Relaxed structures: HfTaC2

Films of HfTaC2 with (10-10) faces were cut to different thicknesses. Each has the bulk's composition, and bare surfaces. Indices refer to the conventional cell of the ordered crystal (R-3m). On the cubic axes of the simpler crystal in which Hf and Ta aren't told apart, (10-10) is of the type {211}. The in-plane lattice was held at the bulk's, and all atoms relaxed.

The (10-10) surface of HfTaC2 (R-3m), 3.7 Å film, relaxed in PBE (Quantum ESPRESSO):
16
Lattice="3.2168 0 0 0 15.8286 0 0 0 15.7853" pbc="T T F"
Hf 1.608 4.793 6.706
C 0 13.843 6.658
C 1.608 2.304 6.908
C 0 6.263 6.89
Ta 1.608 12.509 6.911
Hf 1.608 0 7.135
C 1.608 10.261 7.241
Ta 1.608 8.036 7.605
Ta 0 2.517 8.18
C 0 0.291 8.545
Hf 0 10.553 8.651
C 1.608 4.289 8.895
C 0 8.248 8.877
Ta 0 13.872 8.874
Hf 0 5.759 9.079
C 1.608 12.538 9.127

The (10-10) surface of HfTaC2 (R-3m), 4.6 Å film, relaxed in PBE (Quantum ESPRESSO):
20
Lattice="3.2168 0 0 0 15.8286 0 0 0 16.7137" pbc="T T F"
C 1.608 9.084 6.588
C 1.608 1.526 6.683
Ta 1.608 13.202 6.708
Hf 1.608 5.292 6.778
Hf 0 10.386 7.15
Ta 0 2.542 7.368
C 0 14.366 7.43
C 0 6.513 7.55
C 1.608 11.855 8.183
Hf 1.608 0 8.357
Ta 1.608 7.914 8.357
C 1.608 3.974 8.53
C 0 9.316 9.163
C 0 1.463 9.284
Ta 0 13.286 9.346
Hf 0 5.442 9.563
Hf 1.608 10.536 9.936
Ta 1.608 2.627 10.006
C 1.608 14.302 10.031
C 1.608 6.745 10.126

The (10-10) surface of HfTaC2 (R-3m), 5.6 Å film, relaxed in PBE (Quantum ESPRESSO):
24
Lattice="3.2168 0 0 0 15.8286 0 0 0 17.6422" pbc="T T F"
C 1.608 1.643 6.6
C 1.608 9.165 6.712
Ta 1.608 13.126 6.727
Hf 1.608 5.289 6.809
C 0 14.335 7.237
Ta 0 2.597 7.436
Hf 0 10.418 7.361
C 0 6.51 7.554
Hf 1.608 0.048 8.063
Ta 1.608 7.936 8.27
C 1.608 11.9 8.34
C 1.608 3.974 8.516
C 0 1.302 9.126
C 0 9.205 9.302
Ta 0 13.169 9.372
Hf 0 5.229 9.579
C 1.608 14.595 10.088
Ta 1.608 2.679 10.206
Hf 1.608 10.687 10.281
C 1.608 6.77 10.405
Hf 0 15.816 10.833
Ta 0 7.978 10.915
C 0 11.94 10.931
C 0 3.633 11.042
